Relaxed structures: Cd5SeTe4

The amount of Sb in Cd5SeTe4 was varied, by putting it in place of one Te atom (site 1 of 4) in cells of 30 and 10 atoms. In each cell the atoms and the lattice relaxed.

Cd5SeTe4 (R3m), relaxed in PBE+D4 (CP2K):
{"group": "R3m", "cell": {"a": 4.569, "c": 55.812}, "sites": [["Cd", "3a", 0, 0, 0.2016], ["Cd", "3a", 0, 0, 0.3985], ["Cd", "3a", 0, 0, 0.603], ["Cd", "3a", 0, 0, 0.8], ["Cd", "3a", 0, 0, 0.9968], ["Se", "3a", 0, 0, 0.6507], ["Te", "3a", 0, 0, 0.0476], ["Te", "3a", 0, 0, 0.2521], ["Te", "3a", 0, 0, 0.4491], ["Te", "3a", 0, 0, 0.8506]]}

Sb substituting for Te (site 1 of 4) in Cd5SeTe4 (R3m), 8.33% Sb, relaxed in PBEsol (Quantum ESPRESSO):
30
Lattice="6.8058 -3.9352 -0.0266 6.8007 3.9264 -0.0532 -2.3753 -1.3714 18.5307" pbc="T T T"
Te 4.514 -0.016 2.635
Sb 9.042 -0.023 2.58
Te -0.022 -0.012 2.661
Cd 4.489 -2.651 3.569
Cd 9.063 -2.566 3.56
Cd 6.85 1.268 3.56
Te 4.475 -2.66 6.395
Te 2.202 1.248 6.407
Te 6.717 1.28 6.38
Cd 6.761 -1.34 7.35
Cd 11.261 -1.343 7.348
Cd 2.207 -1.367 7.401
Te 2.193 -1.359 10.21
Te 6.731 -1.357 10.164
Te 11.261 -1.359 10.157
Cd 6.737 -3.969 11.167
Cd 4.472 -0.046 11.167
Cd 9.002 -0.046 11.155
Te 6.72 -3.974 13.969
Te 4.459 -0.058 13.969
Te 8.984 -0.056 13.955
Cd 6.724 1.273 14.941
Cd 4.458 -2.669 14.984
Cd 2.199 1.257 14.967
Se 4.448 -2.675 17.611
Se 2.192 1.249 17.593
Se 6.713 1.271 17.566
Cd 4.452 -5.293 18.333
Cd 2.183 -1.363 18.333
Cd 6.743 -1.35 18.359

Sb substituting for Te (site 1 of 4) in Cd5SeTe4 (R3m), 8.33% Sb, relaxed in PBE+D4 (CP2K):
30
Lattice="6.8439 -3.9556 -0.0182 6.8403 3.9492 -0.0364 -2.3542 -1.3592 18.6446" pbc="T T T"
Sb 9.1 -0.017 2.609
Te 6.828 -3.964 2.658
Te 4.546 -0.012 2.658
Cd 4.516 -2.664 3.612
Cd 9.118 -2.588 3.608
Cd 6.883 1.283 3.608
Te 4.519 -2.662 6.45
Te 6.772 1.297 6.442
Te 2.231 1.264 6.46
Cd 6.812 -1.338 7.418
Cd 11.337 -1.339 7.422
Cd 2.234 -1.368 7.459
Te 11.35 -1.35 10.243
Te 6.795 -1.348 10.244
Te 2.23 -1.352 10.28
Cd 6.798 -3.977 11.246
Cd 4.52 -0.031 11.246
Cd 9.076 -0.031 11.244
Te 6.787 -3.976 14.062
Te 4.515 -0.041 14.062
Te 9.063 -0.039 14.058
Cd 6.788 1.299 15.041
Cd 4.508 -2.668 15.072
Cd 2.24 1.278 15.059
Se 4.501 -2.673 17.724
Se 2.238 1.274 17.71
Se 6.784 1.298 17.691
Cd 11.348 -1.354 18.418
Cd 2.227 -1.351 18.455
Cd 6.807 -1.341 18.479

Sb substituting for Te (site 1 of 4) in Cd5SeTe4 (R3m), 25% Sb, spin-polarized, relaxed in PBEsol (Quantum ESPRESSO):
10
Lattice="4.4731 0 0 2.2365 -3.8738 0 -2.2365 1.2913 -18.9585" pbc="T T T"
Sb 4.473 -2.583 -16.323
Cd 2.237 -1.291 -15.185
Te 2.237 -1.291 -12.375
Cd 0 0 -11.318
Te 0 0 -8.514
Cd 4.473 -2.583 -7.456
Te 4.473 -2.583 -4.669
Cd 2.237 -1.291 -3.593
Se 2.237 -1.291 -0.988
Cd 0 0 -0.154

Sb substituting for Te (site 1 of 4) in Cd5SeTe4 (R3m), 25% Sb, spin-polarized, relaxed in PBE+D4 (CP2K):
10
Lattice="4.5009 0 0 2.2504 -3.8979 0 -2.2504 1.2993 -19.0909" pbc="T T T"
Sb 4.501 -2.599 -16.442
Cd 2.25 -1.299 -15.266
Te 2.25 -1.299 -12.446
Cd 0 0 -11.385
Te 0 0 -8.569
Cd 4.501 -2.599 -7.509
Te 4.501 -2.599 -4.707
Cd 2.25 -1.299 -3.638
Se 2.25 -1.299 -1.007
Cd 0 0 -0.168
